Relaxed structures: MgNbRuAl

In MgNbRuAl, every Ru atom was replaced by Fe or Os. Each began in the structure of MgNbRuAl, and the atoms and the lattice relaxed within its symmetry.

MgNbRuAl (F-43m), relaxed in PBEsol (VASP):
{"group": "F-43m", "cell": {"a": 6.253}, "sites": [["Al", "4d", 0.25, 0.25, 0.75], ["Mg", "4a", 0, 0, 0], ["Nb", "4c", 0.25, 0.25, 0.25], ["Ru", "4b", 0, 0, 0.5]]}

MgNbRuAl (F-43m), relaxed in N12 (VASP):
{"group": "F-43m", "cell": {"a": 6.264}, "sites": [["Al", "4d", 0.25, 0.25, 0.75], ["Mg", "4a", 0, 0, 0], ["Nb", "4c", 0.25, 0.25, 0.25], ["Ru", "4b", 0, 0, 0.5]]}

MgNbRuAl (F-43m), relaxed in LDA (Quantum ESPRESSO):
{"group": "F-43m", "cell": {"a": 6.202}, "sites": [["Al", "4d", 0.25, 0.25, 0.75], ["Mg", "4a", 0, 0, 0], ["Nb", "4c", 0.25, 0.25, 0.25], ["Ru", "4b", 0, 0, 0.5]]}

MgNbRuAl (F-43m), relaxed in HSE06 (VASP):
{"group": "F-43m", "cell": {"a": 6.249}, "sites": [["Al", "4d", 0.25, 0.25, 0.75], ["Mg", "4a", 0, 0, 0], ["Nb", "4c", 0.25, 0.25, 0.25], ["Ru", "4b", 0, 0, 0.5]]}

MgNbRuAl (F-43m), relaxed in vdW-DF (SIESTA):
{"group": "F-43m", "cell": {"a": 6.382}, "sites": [["Al", "4d", 0.25, 0.25, 0.75], ["Mg", "4a", 0, 0, 0], ["Nb", "4c", 0.25, 0.25, 0.25], ["Ru", "4b", 0, 0, 0.5]]}

MgNbFeAl (F-43m), relaxed in N12 (VASP):
{"group": "F-43m", "cell": {"a": 6.114}, "sites": [["Al", "4d", 0.25, 0.25, 0.75], ["Fe", "4b", 0, 0, 0.5], ["Mg", "4a", 0, 0, 0], ["Nb", "4c", 0.25, 0.25, 0.25]]}

MgNbFeAl (F-43m), relaxed in r2SCAN (VASP):
{"group": "F-43m", "cell": {"a": 6.127}, "sites": [["Al", "4d", 0.25, 0.25, 0.75], ["Fe", "4b", 0, 0, 0.5], ["Mg", "4a", 0, 0, 0], ["Nb", "4c", 0.25, 0.25, 0.25]]}

MgNbFeAl (F-43m), relaxed in HSE06 (VASP):
{"group": "F-43m", "cell": {"a": 6.095}, "sites": [["Al", "4d", 0.25, 0.25, 0.75], ["Fe", "4b", 0, 0, 0.5], ["Mg", "4a", 0, 0, 0], ["Nb", "4c", 0.25, 0.25, 0.25]]}

MgNbOsAl (F-43m), relaxed in N12 (VASP):
{"group": "F-43m", "cell": {"a": 6.253}, "sites": [["Al", "4d", 0.25, 0.25, 0.75], ["Mg", "4a", 0, 0, 0], ["Nb", "4c", 0.25, 0.25, 0.25], ["Os", "4b", 0, 0, 0.5]]}

MgNbOsAl (F-43m), relaxed in LDA (Quantum ESPRESSO):
{"group": "F-43m", "cell": {"a": 6.215}, "sites": [["Al", "4d", 0.25, 0.25, 0.75], ["Mg", "4a", 0, 0, 0], ["Nb", "4c", 0.25, 0.25, 0.25], ["Os", "4b", 0, 0, 0.5]]}

MgNbOsAl (F-43m), relaxed in r2SCAN (VASP):
{"group": "F-43m", "cell": {"a": 6.281}, "sites": [["Al", "4d", 0.25, 0.25, 0.75], ["Mg", "4a", 0, 0, 0], ["Nb", "4c", 0.25, 0.25, 0.25], ["Os", "4b", 0, 0, 0.5]]}

MgNbOsAl (F-43m), relaxed in HSE06 (VASP):
{"group": "F-43m", "cell": {"a": 6.26}, "sites": [["Al", "4d", 0.25, 0.25, 0.75], ["Mg", "4a", 0, 0, 0], ["Nb", "4c", 0.25, 0.25, 0.25], ["Os", "4b", 0, 0, 0.5]]}

MgNbOsAl (F-43m), relaxed in vdW-DF (SIESTA):
{"group": "F-43m", "cell": {"a": 6.379}, "sites": [["Al", "4d", 0.25, 0.25, 0.75], ["Mg", "4a", 0, 0, 0], ["Nb", "4c", 0.25, 0.25, 0.25], ["Os", "4b", 0, 0, 0.5]]}

MgNbFeAl (F-43m), held on the lattice of MgNbRuAl, spin-polarized, relaxed in PBEsol (VASP):
{"group": "F-43m", "cell": {"a": 6.253}, "sites": [["Al", "4d", 0.25, 0.25, 0.75], ["Fe", "4b", 0, 0, 0.5], ["Mg", "4a", 0, 0, 0], ["Nb", "4c", 0.25, 0.25, 0.25]]}

MgNbFeAl (F-43m), held on the lattice of MgNbRuAl, spin-polarized, relaxed in N12 (VASP):
{"group": "F-43m", "cell": {"a": 6.264}, "sites": [["Al", "4d", 0.25, 0.25, 0.75], ["Fe", "4b", 0, 0, 0.5], ["Mg", "4a", 0, 0, 0], ["Nb", "4c", 0.25, 0.25, 0.25]]}

MgNbFeAl (F-43m), held on the lattice of MgNbRuAl, spin-polarized, relaxed in r2SCAN (VASP):
{"group": "F-43m", "cell": {"a": 6.277}, "sites": [["Al", "4d", 0.25, 0.25, 0.75], ["Fe", "4b", 0, 0, 0.5], ["Mg", "4a", 0, 0, 0], ["Nb", "4c", 0.25, 0.25, 0.25]]}

MgNbFeAl (F-43m), held on the lattice of MgNbRuAl, spin-polarized, relaxed in HSE06 (VASP):
{"group": "F-43m", "cell": {"a": 6.249}, "sites": [["Al", "4d", 0.25, 0.25, 0.75], ["Fe", "4b", 0, 0, 0.5], ["Mg", "4a", 0, 0, 0], ["Nb", "4c", 0.25, 0.25, 0.25]]}
